Relaxed structures: Hf5Mn4Cu

A uniaxial stress strained Hf5Mn4Cu along [110]. Positive strain is tensile. The atoms and the rest of the lattice relaxed, so that the only stress is the imposed one.

Hf5Mn4Cu (P4/mmm), -2.4% uniaxial strain along [110], spin-polarized, relaxed in PBEsol:
{"group": "Cmmm", "cell": {"a": 4.322, "b": 4.48, "c": 15.901}, "sites": [["Cu", "2c", 0, 0.5, 0.5], ["Hf", "2a", 0, 0, 0], ["Hf", "4k", 0, 0, 0.1979], ["Hf", "4k", 0, 0, 0.3916], ["Mn", "4l", 0, 0.5, 0.0982], ["Mn", "4l", 0, 0.5, 0.2983]]}

Hf5Mn4Cu (P4/mmm), -1.2% uniaxial strain along [110], spin-polarized, relaxed in PBEsol:
{"group": "Cmmm", "cell": {"a": 4.375, "b": 4.454, "c": 15.841}, "sites": [["Cu", "2c", 0, 0.5, 0.5], ["Hf", "2a", 0, 0, 0], ["Hf", "4k", 0, 0, 0.1982], ["Hf", "4k", 0, 0, 0.3919], ["Mn", "4l", 0, 0.5, 0.0982], ["Mn", "4l", 0, 0.5, 0.2987]]}

Hf5Mn4Cu (P4/mmm), +1.2% uniaxial strain along [110], spin-polarized, relaxed in PBEsol:
{"group": "Cmmm", "cell": {"a": 4.402, "b": 4.481, "c": 15.744}, "sites": [["Cu", "2c", 0, 0.5, 0.5], ["Hf", "2a", 0, 0, 0], ["Hf", "4k", 0, 0, 0.1985], ["Hf", "4k", 0, 0, 0.3925], ["Mn", "4l", 0, 0.5, 0.0983], ["Mn", "4l", 0, 0.5, 0.2995]]}

Hf5Mn4Cu (P4/mmm), +2.4% uniaxial strain along [110], spin-polarized, relaxed in PBEsol:
{"group": "Cmmm", "cell": {"a": 4.376, "b": 4.535, "c": 15.71}, "sites": [["Cu", "2c", 0, 0.5, 0.5], ["Hf", "2a", 0, 0, 0], ["Hf", "4k", 0, 0, 0.1986], ["Hf", "4k", 0, 0, 0.3926], ["Mn", "4l", 0, 0.5, 0.0983], ["Mn", "4l", 0, 0.5, 0.2997]]}

Hf5Mn4Cu (P4/mmm), +2.4% uniaxial strain along [110], other dimensions held, spin-polarized, relaxed in PBEsol:
{"group": "Cmmm", "cell": {"a": 4.428, "b": 4.535, "c": 15.788}, "sites": [["Cu", "2c", 0, 0.5, 0.5], ["Hf", "2a", 0, 0, 0], ["Hf", "4k", 0, 0, 0.1986], ["Hf", "4k", 0, 0, 0.3923], ["Mn", "4l", 0, 0.5, 0.0982], ["Mn", "4l", 0, 0.5, 0.2997]]}
